Relaxed structures: Fe2SeTe

In Fe2SeTe, one Se atom in 8 was replaced by Cl or As. All runs used one cell of 32 atoms, in which the atoms and the lattice relaxed.

Cl substituting for Se in Fe2SeTe (P-6m2), 1 in 8, spin-polarized, relaxed in PBE (VASP):
32
Lattice="8.0265 0.0002 0 -4.0131 6.9513 0 0 0 10.1261" pbc="T T T"
Fe -2.006 3.476 1.327
Fe 2.006 3.534 1.296
Fe 0.051 6.922 1.296
Fe 3.963 6.922 1.296
Se 6.02 1.147 2.524
Cl 2.007 1.158 2.524
Se 0.01 4.64 2.524
Se 4.002 4.641 2.524
Fe -2.006 3.476 3.721
Fe 2.006 3.534 3.752
Fe 0.051 6.922 3.752
Fe 3.963 6.922 3.752
Te -0.004 2.319 5.069
Te 4.017 2.319 5.068
Te -2.006 5.788 5.068
Te 2.006 5.792 5.17
Fe 0.012 0.006 6.376
Fe 4.001 0.007 6.376
Fe -2.007 3.475 6.379
Fe 2.007 3.462 6.376
Se 2.007 1.159 7.587
Se 6.019 1.173 7.587
Se -0.013 4.626 7.587
Se 4.027 4.627 7.587
Fe 0.012 0.006 8.798
Fe 4.001 0.007 8.798
Fe -2.007 3.475 8.795
Fe 2.007 3.462 8.799
Te 2.006 5.792 10.005
Te -0.004 2.319 10.105
Te 4.017 2.319 10.107
Te -2.006 5.788 10.106

As substituting for Se in Fe2SeTe (P-6m2), 1 in 8, spin-polarized, relaxed in PBE (VASP):
{"group": "P-6m2", "cell": {"a": 7.986, "c": 10.099}, "sites": [["As", "1a", 0, 0, 0], ["Fe", "2i", "2/3", "1/3", 0.1196], ["Fe", "2i", "2/3", "1/3", 0.3805], ["Fe", "6n", 0.1664, 0.3328, 0.1178], ["Fe", "6n", 0.1667, 0.3334, 0.381], ["Se", "1b", 0, 0, 0.5], ["Se", "3j", 0.0014, 0.5007, 0], ["Se", "3k", 0.0001, 0.5001, 0.5], ["Te", "2h", "1/3", "2/3", 0.2496], ["Te", "6n", 0.3306, 0.1653, 0.2466]]}
